Relaxed structures: GeCu2O4

In GeCu2O4, one Ge atom in 4 was replaced by Si or Ga. All runs used one cell of 28 atoms, in which the atoms and the lattice relaxed.

GeCu2O4 (started in I41/amd), spin-polarized, relaxed in PBEsol (our DFT code) (doubtful: it relaxed to a cell whose proportions differ from the given one's by over 8%):
{"group": "Fddd", "origin": 2, "cell": {"a": 7.873, "b": 7.874, "c": 9.919}, "sites": [["Cu", "16c", 0, 0, 0], ["Ge", "8b", 0.125, 0.125, 0.625], ["O", "32h", 0.0072, 0.0073, 0.2734]]}

GeCu2O4 (started in I41/amd), spin-polarized, relaxed in SOGGA (VASP):
{"group": "C2/c", "cell": {"a": 7.891, "b": 7.889, "c": 6.237, "beta": 129.23}, "sites": [["Cu", "4a", 0, 0, 0], ["Cu", "4d", 0.25, 0.25, 0.5], ["Ge", "4e", 0, 0.375, 0.75], ["O", "8f", 0.0271, 0.2434, 0.5412], ["O", "8f", 0.2358, 0.4934, 0.4587]]}

GeCu2O4 (started in I41/amd), spin-polarized, relaxed in PBE0 (our DFT code):
{"group": "C2/c", "cell": {"a": 7.863, "b": 7.866, "c": 6.313, "beta": 128.51}, "sites": [["Cu", "4a", 0, 0, 0], ["Cu", "4d", 0.25, 0.25, 0.5], ["Ge", "4e", 0, 0.375, 0.75], ["O", "8f", 0.0277, 0.2448, 0.5451], ["O", "8f", 0.2325, 0.4948, 0.4547]]}

Si substituting for Ge in GeCu2O4 (I41/amd), 1 in 4, spin-polarized, relaxed in r2SCAN (our DFT code):
{"group": "C222", "cell": {"a": 7.82, "b": 9.818, "c": 7.823}, "sites": [["Cu", "8l", 0.1234, 0.1231, 0.8708], ["Cu", "8l", 0.1292, 0.3772, 0.6231], ["Ge", "2b", 0, 0.5, 0], ["Ge", "4k", 0.25, 0.25, 0.2491], ["O", "8l", 0.1172, 0.3523, 0.3798], ["O", "8l", 0.1204, 0.1463, 0.1174], ["O", "8l", 0.1241, 0.0932, 0.6238], ["O", "8l", 0.1313, 0.3973, 0.8682], ["Si", "2d", 0, 0, 0.5]]}

Si substituting for Ge in GeCu2O4 (I41/amd), 1 in 4, spin-polarized, relaxed in PBEsol (our DFT code) (doubtful: it relaxed to a cell whose proportions differ from the given one's by over 8%):
{"group": "C222", "cell": {"a": 7.814, "b": 9.979, "c": 7.815}, "sites": [["Cu", "8l", 0.1236, 0.377, 0.1298], ["Cu", "8l", 0.1297, 0.1232, 0.3767], ["Ge", "2a", 0, 0, 0], ["Ge", "4k", 0.25, 0.25, 0.7514], ["O", "8l", 0.1149, 0.1505, 0.6185], ["O", "8l", 0.1186, 0.3519, 0.8848], ["O", "8l", 0.1254, 0.4092, 0.3749], ["O", "8l", 0.1327, 0.1009, 0.1332], ["Si", "2c", 0, 0.5, 0.5]]}

Si substituting for Ge in GeCu2O4 (I41/amd), 1 in 4, spin-polarized, relaxed in SOGGA (VASP):
{"group": "C222", "cell": {"a": 7.835, "b": 9.702, "c": 7.837}, "sites": [["Cu", "8l", 0.1238, 0.3767, 0.1296], ["Cu", "8l", 0.1296, 0.1231, 0.3764], ["Ge", "2a", 0, 0, 0], ["Ge", "4k", 0.25, 0.25, 0.7512], ["O", "8l", 0.1156, 0.1475, 0.619], ["O", "8l", 0.1192, 0.3546, 0.884], ["O", "8l", 0.125, 0.4062, 0.3753], ["O", "8l", 0.1319, 0.1041, 0.1323], ["Si", "2c", 0, 0.5, 0.5]]}

Si substituting for Ge in GeCu2O4 (I41/amd), 1 in 4, spin-polarized, relaxed in PBE0 (our DFT code):
{"group": "C222", "cell": {"a": 7.806, "b": 9.944, "c": 7.807}, "sites": [["Cu", "8l", 0.1232, 0.1229, 0.871], ["Cu", "8l", 0.1289, 0.3777, 0.623], ["Ge", "2b", 0, 0.5, 0], ["Ge", "4k", 0.25, 0.25, 0.2493], ["O", "8l", 0.1177, 0.3512, 0.3795], ["O", "8l", 0.1206, 0.1477, 0.1179], ["O", "8l", 0.1241, 0.0924, 0.6237], ["O", "8l", 0.1312, 0.3989, 0.8683], ["Si", "2d", 0, 0, 0.5]]}

Si substituting for Ge in GeCu2O4 (I41/amd), 1 in 4, spin-polarized, relaxed in HSE06 (our DFT code):
{"group": "C222", "cell": {"a": 7.803, "b": 9.999, "c": 7.804}, "sites": [["Cu", "8l", 0.1232, 0.1228, 0.871], ["Cu", "8l", 0.1289, 0.3777, 0.623], ["Ge", "2b", 0, 0.5, 0], ["Ge", "4k", 0.25, 0.25, 0.2493], ["O", "8l", 0.1177, 0.3506, 0.3795], ["O", "8l", 0.1206, 0.1483, 0.1179], ["O", "8l", 0.1241, 0.0918, 0.6238], ["O", "8l", 0.1313, 0.3995, 0.8683], ["Si", "2d", 0, 0, 0.5]]}

Ga substituting for Ge in GeCu2O4 (I41/amd), 1 in 4, spin-polarized, relaxed in r2SCAN (our DFT code) (doubtful: two programs disagree under PBEsol):
{"group": "C222", "cell": {"a": 7.846, "b": 9.831, "c": 7.852}, "sites": [["Cu", "8l", 0.1252, 0.129, 0.3744], ["Cu", "8l", 0.1256, 0.3736, 0.1252], ["Ga", "2c", 0, 0.5, 0.5], ["Ge", "2a", 0, 0, 0], ["Ge", "4k", 0.25, 0.25, 0.749], ["O", "8l", 0.1197, 0.3542, 0.8803], ["O", "8l", 0.1202, 0.1445, 0.6202], ["O", "8l", 0.1293, 0.1054, 0.129], ["O", "8l", 0.1344, 0.3873, 0.3651]]}

Ga substituting for Ge in GeCu2O4 (I41/amd), 1 in 4, spin-polarized, relaxed in PBEsol (our DFT code) (doubtful: it relaxed to a cell whose proportions differ from the given one's by over 8%):
{"group": "C222", "cell": {"a": 7.838, "b": 9.951, "c": 7.847}, "sites": [["Cu", "8l", 0.1253, 0.3711, 0.6254], ["Cu", "8l", 0.1254, 0.1266, 0.8748], ["Ga", "2d", 0, 0, 0.5], ["Ge", "2b", 0, 0.5, 0], ["Ge", "4k", 0.25, 0.25, 0.2511], ["O", "8l", 0.1182, 0.147, 0.1182], ["O", "8l", 0.1188, 0.3546, 0.3814], ["O", "8l", 0.1309, 0.3957, 0.8694], ["O", "8l", 0.1352, 0.1114, 0.6357]]}

Ga substituting for Ge in GeCu2O4 (I41/amd), 1 in 4, spin-polarized, relaxed in SOGGA (VASP):
{"group": "C222", "cell": {"a": 7.849, "b": 9.73, "c": 7.861}, "sites": [["Cu", "8l", 0.1251, 0.1291, 0.3747], ["Cu", "8l", 0.1253, 0.3735, 0.1251], ["Ga", "2c", 0, 0.5, 0.5], ["Ge", "2a", 0, 0, 0], ["Ge", "4k", 0.25, 0.25, 0.7489], ["O", "8l", 0.1189, 0.3555, 0.881], ["O", "8l", 0.1196, 0.1427, 0.6194], ["O", "8l", 0.1303, 0.1067, 0.13], ["O", "8l", 0.1347, 0.3861, 0.3646]]}

Ga substituting for Ge in GeCu2O4 (I41/amd), 1 in 4, spin-polarized, relaxed in PBE0 (our DFT code):
{"group": "C2", "cell": {"a": 9.939, "b": 7.841, "c": 7.843, "beta": 90.01}, "sites": [["Cu", "4c", 0.1265, 0.6257, 0.1252], ["Cu", "4c", 0.1265, 0.3743, 0.8748], ["Cu", "4c", 0.1299, 0.8748, 0.3743], ["Cu", "4c", 0.1299, 0.1252, 0.6258], ["Ga", "2b", 0, 0.5, 0.5], ["Ge", "2a", 0, 0, 0], ["Ge", "4c", 0.25, 0.75, 0.7492], ["O", "4c", 0.1043, 0.8711, 0.1285], ["O", "4c", 0.1043, 0.1289, 0.8716], ["O", "4c", 0.112, 0.6343, 0.3654], ["O", "4c", 0.112, 0.3657, 0.6347], ["O", "4c", 0.146, 0.8796, 0.6209], ["O", "4c", 0.1461, 0.1204, 0.3792], ["O", "4c", 0.1469, 0.3798, 0.1199], ["O", "4c", 0.1469, 0.6202, 0.8801]]}

Ga substituting for Ge in GeCu2O4 (I41/amd), 1 in 4, spin-polarized, relaxed in HSE06 (our DFT code):
{"group": "C2", "cell": {"a": 9.975, "b": 7.84, "c": 7.843, "beta": 90.01}, "sites": [["Cu", "4c", 0.1265, 0.6257, 0.1252], ["Cu", "4c", 0.1265, 0.3743, 0.8748], ["Cu", "4c", 0.1299, 0.8748, 0.3743], ["Cu", "4c", 0.1299, 0.1252, 0.6258], ["Ga", "2b", 0, 0.5, 0.5], ["Ge", "2a", 0, 0, 0], ["Ge", "4c", 0.25, 0.75, 0.7493], ["O", "4c", 0.1039, 0.8711, 0.1285], ["O", "4c", 0.1039, 0.129, 0.8716], ["O", "4c", 0.1117, 0.6343, 0.3654], ["O", "4c", 0.1117, 0.3657, 0.6347], ["O", "4c", 0.1464, 0.8797, 0.6208], ["O", "4c", 0.1465, 0.1203, 0.3793], ["O", "4c", 0.1473, 0.3799, 0.1199], ["O", "4c", 0.1473, 0.6201, 0.8802]]}
